Computed properties of MgTiCl6 (P-3)

This crystal was built from MgTiF6 (R-3) by replacing F by Cl, then rearranging the Mg and Ti atoms into a pattern of space group P-3.

We optimised the atoms and lattice with plane-wave HSE06 in our DFT code, keeping the symmetry. We then ran G0W0@r2SCAN (VASP) on the result. For comparison we relaxed it with r2SCAN (our DFT code).

Computing times, on virtual CPUs of a shared AMD EPYC server
Method | k-points | One run
HSE06 (our DFT code) | 4×4×1 | 94 s on 2 CPUs
HSE06 (VASP) | 3×3×1 | not given
r2SCAN (our DFT code) | 4×4×1 | 57 s on 1 CPU
MS2 (VASP) | 4×4×1 | not given
mBEEF (VASP) | 4×4×1 | not given
HISS (our DFT code) | 3×3×1 | 91 s on 2 CPUs
G0W0@r2SCAN (VASP) | 4×4×1 | not given
evGW0@r2SCAN (VASP) | 2×2×1 | not given
PBEsol+DMFT (w2dynamics) | 6×6×2 | not given
One run is the wall time to compute the 24-atom cell from scratch, at fixed geometry with those k-points, plus any analysis of its bands, orbitals and charges, which differs between methods. Semilocal runs correct the energies, forces and stresses of HSE06 (VASP) and HISS (our DFT code) for a coarse k-mesh, and a single run's time leaves them out. DMFT's k-points and times are for primitive cells, which can have fewer atoms, and one run covers its bands and all the iterations of its loop.

An atom moved by 2.9 Å as the cell relaxed, so its bonds may not be those that it was built with. A machine-learned potential finds that this structure, once disturbed, distorts and gains at least 73 meV per atom. The G0W0@r2SCAN gap is rough, as its basis and k-mesh aren't fully converged.

Trigonal, P-3 (No. 147), with a = 6.284 Å, c = 18.533 Å
Cl 6g (0.0154, 0.6365, 0.2808), 6g (0.0382, 0.3270, 0.4291), 6g (1/3, 0.0001, 0.0737)
Mg 2d (1/3, 2/3, 0.0000), 1a (0, 0, 0)
Ti 1b (0, 0, 1/2), 2d (1/3, 2/3, 0.3355)

Mg has 6 Cl at 2.50 Å; Ti has 6 Cl at 2.16 to 2.65 Å.

At 0 K, the machine-learned potential PET-OMAD-S finds no imaginary vibration at the zone centre.

Property | Method and value
Band gap (eV) | HSE06 gives 3.12, G0W0@r2SCAN gives 4.12, r2SCAN gives 2.12
Formation energy (eV/atom) | HSE06 gives −1.768, r2SCAN gives −1.912
Volume per atom (Å³) | HSE06 gives 26.41, r2SCAN gives 24.43
Harmonic-mean electron mass (m_e) | r2SCAN gives 3.186

In HSE06 the gap is indirect. The self-consistent evGW0@r2SCAN in the program VASP gives a band gap of 4.75 eV. Dynamical mean-field theory (PBEsol+DMFT in w2dynamics; U = 4.6 eV and J = 0.57 eV on Ti d; a static U of 4 eV on Cl p) describes the paramagnet at 600 K. Such results depend on U and J, and a gap is typically 0.6 eV off. The paramagnet is an insulator, whose states are 2% Ti d just below the gap and 85% just above. It has a gap of about 2.3 eV and no large unscreened d moment.